Tetragonal Rb2KCrF7 from first principles

The starting structure is that of Rb3TiF7 (P4/mbm), with Ti replaced by Cr, and the Rb on one of its sites replaced by K.

Method
VASP relaxed the atoms and the lattice in PBE+U, with PBE PAW potentials (F, K_sv, Cr_pv, Rb_sv), a 520 eV cutoff, Gaussian smearing of 0.05 eV, U = 3.7 eV on Cr d and 3×3×4 k-points along the computed cell's own vectors. r2SCAN was run once at that geometry, with no U, from the same starting spins. Its potential for Cr has the 3p shell in the core. The spins are collinear and spin–orbit coupling is left out, so no moment has an orbital part. An atom's moment is the part within a sphere round it, so the atoms' moments needn't add up to the cell's. In a test, such moments on V to Ni lay typically 0.2 to 0.4 μB from measured ordered moments. In a test, a search of spin orders like the one below ended with antiparallel spins for three in four known antiferromagnets, and with parallel ones for seven in eight ferromagnets.

Computing times, on virtual CPUs of a shared server
Method | k-points | Work | Runs | Total CPU time
PBE+U (VASP) | 3×3×4 | 1 cell of 22 atoms, relaxed | 4 | 1.8 h
r2SCAN (VASP) | 3×3×4 | 1 cell of 22 atoms, fixed geometry | 1 | 76 min
A total includes any relaxation, mostly from another method's geometry, and further runs for band edges, spin states, other properties or references, whose cells and meshes can differ.

A machine-learned potential finds that the relaxed structure, once disturbed, distorts and gains about 12 meV per atom or more. The PBE+U formation energy is against the pure elements, each relaxed by the same method but with no U on Cr. It includes the fitted corrections of Wang et al. (2021) that the Materials Project uses: −0.462 eV for each F and −1.999 eV for each Cr. In a test on known compounds, such values lay typically 0.05 eV per atom from measured enthalpies, and over 0.18 in one case of ten. It doesn't show whether the crystal is stable against other compounds.

Results
Property | Method and value
Net spin moment of the 22-atom cell | PBE+U gives 4.00 μB, r2SCAN gives 4.00 μB
Formation energy | PBE+U gives −2.951 eV/atom
Volume | PBE+U gives 18.18 Å³ per atom

In PBE+U the state given has parallel spins, and a gap at the computed k-points. Its spins started with sizes of 4 μB on Cr. The crystal was first relaxed from a start with parallel spins, and one other pattern of signs was then tried at that geometry. The first state is the one given. The other had antiparallel spins that cancel, and lay within 1 meV per atom of Cr of it, above or below. So small a difference leaves the true order open. The relaxation kept the symmetry of the atoms and their starting spins. Any distortions of under 0.02 Å were then averaged out.

Structure
The crystal is tetragonal (P4/mbm). Its 22-atom cell in extended XYZ format, in Å:
22
Lattice="8.2364 0 0 0 8.2364 0 0 0 5.895" pbc="T T T"
F 3.209 7.328 4.576
F 5.027 0.909 4.576
F 0.909 3.209 4.576
F 7.328 5.027 4.576
F 3.209 7.328 1.319
F 7.328 5.027 1.319
F 0.909 3.209 1.319
F 5.027 0.909 1.319
F 0 0 2.948
F 4.118 4.118 2.948
F 6.897 2.779 0
F 2.779 1.339 0
F 5.457 6.897 0
F 1.339 5.457 0
K 4.118 4.118 0
K 0 0 0
Cr 0 4.118 0
Cr 4.118 0 0
Rb 1.592 5.711 2.948
Rb 5.711 6.644 2.948
Rb 2.526 1.592 2.948
Rb 6.644 2.526 2.948

Spin moments in μB, in the same order of atoms:
PBE+U: −0.02 −0.02 −0.02 −0.02 −0.02 −0.02 −0.02 −0.02 0.00 0.00 0.02 0.02 0.02 0.02 0.00 0.00 2.00 2.00 0.00 0.00 0.00 0.00
r2SCAN: −0.02 −0.02 −0.02 −0.02 −0.02 −0.02 −0.02 −0.02 0.00 0.00 0.04 0.04 0.04 0.04 0.00 0.00 1.96 1.96 0.00 0.00 0.00 0.00